Monoclinic Ba10SbP7 from first principles

This crystal was derived from Ba5P4 (Cmce) by replacing 12.5% of the P by Sb in an ordered pattern.

How was it computed?
We optimised the atoms and lattice with plane-wave r2SCAN, keeping the symmetry. We then ran the hybrid HSE06 on the result. For comparison we relaxed it with PBEsol.

Computing times, on virtual CPUs of a shared Intel Xeon server
Method | k-points | One run
r2SCAN | 3×3×3 | 1.8 min on 2 CPUs
PBEsol | 3×3×3 | 1.9 min on 1 CPU
r2SCAN+rVV10 | 3×3×3 | 48 s on 2 CPUs
HSE06 | 2×2×2 | 85 s on 2 CPUs
One run is the wall time to compute the 18-atom cell from scratch, at fixed geometry with those k-points, plus any analysis of its bands, orbitals and charges, which differs between methods.

Spin-orbit coupling is left out of the properties listed below, though the crystal holds Sb. The formation energy's elemental references include orthorhombic P.

Where are the atoms?
Monoclinic, C2 (No. 5), with a = 8.506 Å, b = 16.816 Å, c = 8.572 Å, β = 91.1°
Sb 2a (0, 0.2022, 0)
P 2a (0, 0.8039, 0), 2b (0, 0.3055, 1/2), 2b (0, 0.6947, 1/2), 4c (0.405, 0.4954, 0.594), 4c (0.098, 0.4988, 0.095)
Ba 2a (0, 0.9972, 0), 2b (0, 0.4986, 1/2), 4c (0.168, 0.1465, 0.650), 4c (0.326, 0.3509, 0.332), 4c (0.323, 0.8606, 0.173), 4c (0.352, 0.1468, 0.161)

What does the calculation predict?
Property | r2SCAN | HSE06 | PBEsol
Band gap (eV) | 1.06 | 1.41 | 0.70
Formation energy (eV/atom) | −1.258 | n/a | −1.069
Volume per atom (Å³) | 34.05 | n/a | 32.33
Harmonic-mean electron mass (m_e) | 1.183 | n/a | n/a
Harmonic-mean hole mass (m_e) | 0.71 | n/a | n/a

In r2SCAN the gap is indirect; the valence edge is mainly P p and Sb p; the conduction edge is mainly Ba d and P p.

What is known of its stability?
At 0 K, r2SCAN finds a vibration that is very soft or unstable. Its r2SCAN energy of mixing from Ba5P4 and Ba5Sb4 in the Cmce structure is +18 meV/atom.